Relaxed structures: SnSiO4

Biaxial strain was applied to SnSiO4 in the (100) plane. Positive strain is tensile. Indices refer to the conventional cell of the ordered crystal (P21). The atoms and the rest of the lattice relaxed, so that the only stress is the imposed one.

SnSiO4 (P21), -1.6% biaxial strain in the (100) plane, relaxed in PBE (VASP):
{"group": "P2_1", "cell": {"a": 7.476, "b": 7.466, "c": 7.694, "beta": 90.09}, "sites": [["O", "2a", 0.0441, 0.6838, 0.0823], ["O", "2a", 0.0957, 0.1285, 0.5951], ["O", "2a", 0.1464, 0.8789, 0.356], ["O", "2a", 0.1804, 0.4142, 0.7882], ["O", "2a", 0.2698, 0.3707, 0.2285], ["O", "2a", 0.2838, 0.8392, 0.6797], ["O", "2a", 0.4267, 0.0673, 0.4615], ["O", "2a", 0.4696, 0.6231, 0.9661], ["Si", "2a", 0.0211, 0.2741, 0.7341], ["Si", "2a", 0.2357, 0.9794, 0.5231], ["Sn", "2a", 0.2345, 0.5156, 0.0183], ["Sn", "2a", 0.486, 0.225, 0.2663]]}

SnSiO4 (P21), -0.8% biaxial strain in the (100) plane, relaxed in PBE (VASP):
{"group": "P2_1", "cell": {"a": 7.536, "b": 7.526, "c": 7.642, "beta": 90.07}, "sites": [["O", "2a", 0.0446, 0.684, 0.0812], ["O", "2a", 0.0968, 0.1266, 0.5963], ["O", "2a", 0.1445, 0.8761, 0.3581], ["O", "2a", 0.1788, 0.4127, 0.7876], ["O", "2a", 0.2698, 0.3721, 0.2275], ["O", "2a", 0.2871, 0.8406, 0.6803], ["O", "2a", 0.4235, 0.0673, 0.4581], ["O", "2a", 0.4677, 0.6233, 0.9662], ["Si", "2a", 0.0213, 0.2728, 0.7339], ["Si", "2a", 0.2356, 0.979, 0.523], ["Sn", "2a", 0.2339, 0.5177, 0.0169], ["Sn", "2a", 0.4842, 0.2279, 0.2654]]}

SnSiO4 (P21), +0.8% biaxial strain in the (100) plane, relaxed in PBE (VASP):
{"group": "P2_1", "cell": {"a": 7.541, "b": 7.648, "c": 7.658, "beta": 90.01}, "sites": [["O", "2a", 0.0335, 0.8753, 0.5359], ["O", "2a", 0.0792, 0.3162, 0.0463], ["O", "2a", 0.2118, 0.0914, 0.8232], ["O", "2a", 0.227, 0.6246, 0.2717], ["O", "2a", 0.3201, 0.6576, 0.7077], ["O", "2a", 0.3617, 0.1278, 0.1395], ["O", "2a", 0.401, 0.3763, 0.9008], ["O", "2a", 0.4509, 0.9335, 0.4171], ["Si", "2a", 0.2658, 0.2294, 0.9779], ["Si", "2a", 0.4777, 0.5216, 0.7651], ["Sn", "2a", 0.0153, 0.479, 0.2335], ["Sn", "2a", 0.2644, 0.7672, 0.482]]}

SnSiO4 (P21), +1.6% biaxial strain in the (100) plane, relaxed in PBE (VASP):
{"group": "P2_1", "cell": {"a": 7.489, "b": 7.708, "c": 7.719, "beta": 90.0}, "sites": [["O", "2a", 0.0328, 0.8736, 0.5382], ["O", "2a", 0.0786, 0.317, 0.0465], ["O", "2a", 0.211, 0.0935, 0.8237], ["O", "2a", 0.2274, 0.6228, 0.2733], ["O", "2a", 0.3209, 0.6567, 0.7053], ["O", "2a", 0.3632, 0.1295, 0.1366], ["O", "2a", 0.4001, 0.3773, 0.8991], ["O", "2a", 0.4464, 0.9345, 0.414], ["Si", "2a", 0.2657, 0.2306, 0.9769], ["Si", "2a", 0.4787, 0.5219, 0.7655], ["Sn", "2a", 0.0151, 0.4775, 0.2334], ["Sn", "2a", 0.2638, 0.7651, 0.4814]]}

SnSiO4 (P21), +1.6% biaxial strain in the (100) plane, other dimensions held, relaxed in PBE (VASP):
{"group": "P2_1", "cell": {"a": 7.593, "b": 7.708, "c": 7.719, "beta": 90.05}, "sites": [["O", "2a", 0.036, 0.8745, 0.5392], ["O", "2a", 0.0831, 0.317, 0.0504], ["O", "2a", 0.208, 0.0929, 0.826], ["O", "2a", 0.225, 0.6244, 0.2748], ["O", "2a", 0.3236, 0.6562, 0.7046], ["O", "2a", 0.3661, 0.1277, 0.1345], ["O", "2a", 0.3982, 0.3759, 0.8972], ["O", "2a", 0.4456, 0.9339, 0.4134], ["Si", "2a", 0.2662, 0.2301, 0.9778], ["Si", "2a", 0.4785, 0.521, 0.7656], ["Sn", "2a", 0.0156, 0.4796, 0.2338], ["Sn", "2a", 0.2642, 0.7668, 0.4826]]}
